Relaxed structures: BaSI

Films of BaSI with (010) faces were cut to different thicknesses. Each has the bulk's composition, and bare surfaces. Indices refer to the conventional cell of the ordered crystal (C2/m). The in-plane lattice was held at the bulk's, and all atoms relaxed.

BaSI (C2/m), relaxed in PBEsol:
{"group": "C2/m", "cell": {"a": 7.745, "b": 6.267, "c": 8.639, "beta": 93.08}, "sites": [["Ba", "4i", 0.2029, 0, 0.7795], ["I", "4i", 0.2318, 0, 0.3664], ["S", "4g", 0, 0.3325, 0]]}

BaSI (C2/m), relaxed in r2SCAN:
{"group": "C2/m", "cell": {"a": 7.948, "b": 6.329, "c": 8.889, "beta": 93.46}, "sites": [["Ba", "4i", 0.2031, 0, 0.7817], ["I", "4i", 0.2269, 0, 0.3657], ["S", "4g", 0, 0.3336, 0]]}

The (010) surface of BaSI (C2/m), 6.4 Å film, relaxed in HSE06:
12
Lattice="8.8923 -0.0961 0 -0.4879 8.0708 0 0 0 18.3154" pbc="T T F"
S 0 0 7.025
I 5.417 2.306 7.244
I 2.987 5.669 7.244
Ba 1.964 2.154 7.939
Ba 6.44 5.82 7.939
S 0 0 9.124
S -0.244 4.035 9.191
Ba 6.684 1.785 10.376
Ba 1.72 6.19 10.376
I 3.231 1.634 11.071
I 5.173 6.341 11.071
S -0.244 4.035 11.29

The (010) surface of BaSI (C2/m), 6.4 Å film, relaxed in PBEsol:
12
Lattice="8.6387 -0.014 0 -0.4036 7.7354 0 0 0 18.3154" pbc="T T F"
S 0 0 6.932
I 5.357 2.185 7.277
I 2.878 5.537 7.277
Ba 1.958 2.081 7.882
Ba 6.277 5.641 7.882
S 0 0 9.03
S -0.202 3.868 9.286
Ba 6.479 1.773 10.434
Ba 1.756 5.948 10.434
I 3.08 1.669 11.038
I 5.155 6.052 11.038
S -0.202 3.868 11.383

The (010) surface of BaSI (C2/m), 6.4 Å film, relaxed in r2SCAN:
12
Lattice="8.8891 -0.0424 0 -0.4404 7.9345 0 0 0 18.3154" pbc="T T F"
S 0 0 6.975
I 5.46 2.231 7.243
I 2.989 5.661 7.243
Ba 1.993 2.124 7.893
Ba 6.455 5.768 7.893
S 0 0 9.08
S -0.22 3.967 9.235
Ba 6.676 1.801 10.423
Ba 1.773 6.091 10.423
I 3.209 1.694 11.072
I 5.239 6.198 11.072
S -0.22 3.967 11.34

The (010) surface of BaSI (C2/m), 9.5 Å film, relaxed in HSE06:
18
Lattice="8.8923 -0.0961 0 -0.4879 8.0708 0 0 0 21.4935" pbc="T T F"
S 0 0 6.869
I 5.537 2.344 7.382
I 2.867 5.631 7.382
Ba 1.881 2.226 7.787
Ba 6.523 5.749 7.787
S 0 0 8.967
S -0.244 4.035 9.694
Ba 6.832 1.634 10.747
I 3.314 1.689 10.747
Ba 1.573 6.341 10.747
I 5.09 6.285 10.747
S -0.244 4.035 11.799
S 0 0 12.526
Ba 1.881 2.226 13.706
Ba 6.523 5.749 13.706
I 5.537 2.344 14.111
I 2.867 5.631 14.111
S 0 0 14.625

The (010) surface of BaSI (C2/m), 9.5 Å film, relaxed in PBEsol:
18
Lattice="8.6387 -0.014 0 -0.4036 7.7354 0 0 0 21.4935" pbc="T T F"
S 0 0 6.83
I 5.407 2.181 7.418
I 2.829 5.54 7.418
Ba 1.881 2.158 7.763
Ba 6.354 5.564 7.763
S 0 0 8.928
S -0.202 3.868 9.693
Ba 6.611 1.623 10.747
I 3.179 1.759 10.747
I 5.056 5.962 10.747
Ba 1.624 6.098 10.747
S -0.202 3.868 11.8
S 0 0 12.566
Ba 1.881 2.158 13.731
Ba 6.354 5.564 13.731
I 5.407 2.181 14.076
I 2.829 5.54 14.076
S 0 0 14.664

The (010) surface of BaSI (C2/m), 9.5 Å film, relaxed in r2SCAN:
18
Lattice="8.8891 -0.0424 0 -0.4404 7.9345 0 0 0 21.4935" pbc="T T F"
S 0 0 6.825
I 5.55 2.255 7.36
I 2.899 5.637 7.36
Ba 1.913 2.199 7.742
Ba 6.535 5.693 7.742
S 0 0 8.93
S -0.22 3.967 9.69
Ba 6.817 1.645 10.747
I 3.295 1.763 10.747
I 5.154 6.129 10.747
Ba 1.632 6.247 10.747
S -0.22 3.967 11.804
S 0 0 12.563
Ba 1.913 2.199 13.751
Ba 6.535 5.693 13.751
I 5.55 2.255 14.133
I 2.899 5.637 14.133
S 0 0 14.669

The (010) surface of BaSI (C2/m), 12.7 Å film, relaxed in HSE06:
24
Lattice="8.8923 -0.0961 0 -0.4879 8.0708 0 0 0 24.6716" pbc="T T F"
S 0 0 6.872
I 5.499 2.322 7.394
I 2.906 5.653 7.394
Ba 1.889 2.231 7.815
Ba 6.515 5.744 7.815
S 0 0 8.968
S -0.244 4.035 9.622
Ba 6.826 1.636 10.667
Ba 1.579 6.338 10.667
I 3.198 1.681 10.824
I 5.206 6.294 10.824
S -0.244 4.035 11.726
S 0 0 12.945
I 5.45 2.258 13.847
I 2.955 5.716 13.847
Ba 1.823 2.303 14.005
Ba 6.582 5.672 14.005
S 0 0 15.05
S -0.244 4.035 15.703
Ba 6.759 1.709 16.857
Ba 1.645 6.266 16.857
I 3.15 1.618 17.278
I 5.255 6.357 17.278
S -0.244 4.035 17.8

The (010) surface of BaSI (C2/m), 12.7 Å film, relaxed in PBEsol:
24
Lattice="8.6387 -0.014 0 -0.4036 7.7354 0 0 0 24.6716" pbc="T T F"
S 0 0 6.822
I 5.393 2.17 7.431
I 2.842 5.551 7.431
Ba 1.891 2.159 7.794
Ba 6.344 5.562 7.794
S 0 0 8.917
S -0.202 3.868 9.661
Ba 6.621 1.611 10.693
Ba 1.614 6.11 10.693
I 3.101 1.76 10.822
I 5.134 5.961 10.822
S -0.202 3.868 11.767
S 0 0 12.905
I 5.336 2.093 13.85
I 2.9 5.628 13.85
Ba 1.816 2.243 13.979
Ba 6.419 5.479 13.979
S 0 0 15.011
S -0.202 3.868 15.755
Ba 6.546 1.694 16.878
Ba 1.689 6.027 16.878
I 3.044 1.683 17.241
I 5.192 6.038 17.241
S -0.202 3.868 17.85

The (010) surface of BaSI (C2/m), 12.7 Å film, relaxed in r2SCAN:
24
Lattice="8.8891 -0.0424 0 -0.4404 7.9345 0 0 0 24.6716" pbc="T T F"
S 0 0 6.809
I 5.525 2.239 7.361
I 2.923 5.653 7.361
Ba 1.92 2.204 7.756
Ba 6.528 5.688 7.756
S 0 0 8.912
S -0.22 3.967 9.624
Ba 6.82 1.638 10.667
Ba 1.628 6.254 10.667
I 3.196 1.758 10.804
I 5.253 6.134 10.804
S -0.22 3.967 11.738
S 0 0 12.934
I 5.473 2.167 13.868
I 2.975 5.725 13.868
Ba 1.848 2.287 14.004
Ba 6.6 5.606 14.004
S 0 0 15.047
S -0.22 3.967 15.759
Ba 6.748 1.721 16.916
Ba 1.7 6.171 16.916
I 3.144 1.686 17.31
I 5.305 6.206 17.31
S -0.22 3.967 17.862
